Trigonal BaGeO3 from first principles

This crystal was built from BaMnO3 (P63/mmc) by replacing Mn by Ti, then replacing Ti by Re, then replacing Re by Ge, then relaxing it anew from a structure of space group R-3m.

The geometry is from PBEsol (Quantum ESPRESSO, 80 Ry cutoff) under symmetry constraints. Single-point runs followed with the hybrid HSE06@PBE (GPAW) and r2SCAN (VASP). Values from the machine-learned potential MACE-MPA-0 follow a separate relaxation.

Computing times, on virtual CPUs of a shared server
Method | k-points | One run
PBEsol (Quantum ESPRESSO) | 6×6×6 | 4.9 min on 8 CPUs
r2SCAN (VASP) | 6×6×6 | not given
HSE06@PBE (GPAW) | 3×3×3 | not given
MACE-MPA-0 | n/a | under 1 s on 1 CPU
One run is the wall time to compute the 15-atom cell from scratch, at fixed geometry with those k-points, plus any analysis of its bands, orbitals and charges, which differs between methods.

The crystal is trigonal, R-3m (No. 166, hexagonal axes), with a = 5.657 Å, c = 21.044 Å. Its sites are O 9e (0, 1/2, 0), 18h (0.1842, 0.3685, 0.1082); Ge 6c (0, 0, 0.3801), 3b (0, 0, 1/2); Ba 6c (0, 0, 0.2150), 3a (0, 0, 0).

At 0 K, MACE-MPA-0 finds no imaginary vibration at the zone centre.

Property | Method and value
Band gap (eV) | PBEsol gives 1.96, HSE06@PBE gives 3.67, r2SCAN gives 2.59
Formation energy (eV/atom) | PBEsol gives −2.284, MACE-MPA-0 gives −2.313
Volume per atom (Å³) | PBEsol gives 12.96, MACE-MPA-0 gives 13.68
Bulk modulus (GPa) | MACE-MPA-0 gives 102

In PBEsol the gap is indirect; the valence edge is mainly O p; the conduction edge is mainly Ge s and O s. The force field rigid-ion Morse disagrees on the bulk modulus, giving 132 GPa.